MgSc4PtCu2 (R-3m)

The starting structure is a calculated one from the Alexandria database (agm004789880).

r2SCAN: meta-GGA DFT (our DFT code), gave the structure
HSE06: hybrid DFT (our DFT code), at the r2SCAN geometry
PBEsol: plane-wave DFT (our DFT code), relaxed for itself
PET-OMat-S: machine-learned potential, relaxed for itself

Computing times, on virtual CPUs of a shared AMD EPYC server
Method | k-points | One run
r2SCAN (our DFT code) | 9×9×9 | 72 s on 1 CPU
r2SCAN (VASP) | 9×9×9 | not given
PBEsol (our DFT code) | 9×9×9 | 48 s on 1 CPU
r2SCAN+D3(BJ)-ATM (our DFT code) | 9×9×9 | 59 s on 1 CPU
HSE06 (our DFT code) | 9×9×9 | 53 s on 16 CPUs
HISS (our DFT code) | 9×9×9 | 44 s on 16 CPUs
PET-OMat-S | n/a | under 1 s on 1 CPU
One run is the wall time to compute the 8-atom cell from scratch, at fixed geometry with those k-points, plus any analysis of its bands, orbitals and charges, which differs between methods.

HSE06 tends to make a metal's bands too wide and its moments too large, so a GGA is often nearer to measurement. The density of states is a broadened average over interpolated bands, and can be 20% or more from the value at the Fermi level itself.

The crystal is trigonal, R-3m (No. 166, hexagonal axes), with a = 4.695 Å, c = 23.291 Å. Its sites are Mg 3a (0, 0, 0); Sc 6c (0, 0, 0.1309), 6c (0, 0, 0.3835); Cu 6c (0, 0, 0.2621); Pt 3b (0, 0, 1/2).

At 0 K, PBEsol finds no imaginary vibration at the zone centre.

Property | Method and value
Formation energy (eV/atom) | r2SCAN gives −0.497, PBEsol gives −0.450, PET-OMat-S gives −0.456
Volume per atom (Å³) | r2SCAN gives 18.52, PBEsol gives 18.03, PET-OMat-S gives 18.74
Bulk modulus (GPa) | PBEsol gives 89, PET-OMat-S gives 80
Density of states at E_F (states/eV per atom) | r2SCAN gives 0.71, HSE06 gives 0.54, PBEsol gives 0.79
Shear modulus (GPa) | PBEsol gives 35, PET-OMat-S gives 31
Debye temperature from elasticity (K) | PBEsol gives 307, PET-OMat-S gives 292
Highest phonon at Γ (cm⁻¹) | PBEsol gives 298, PET-OMat-S gives 287

It has no band gap in r2SCAN. It has none in HSE06 or HISS either.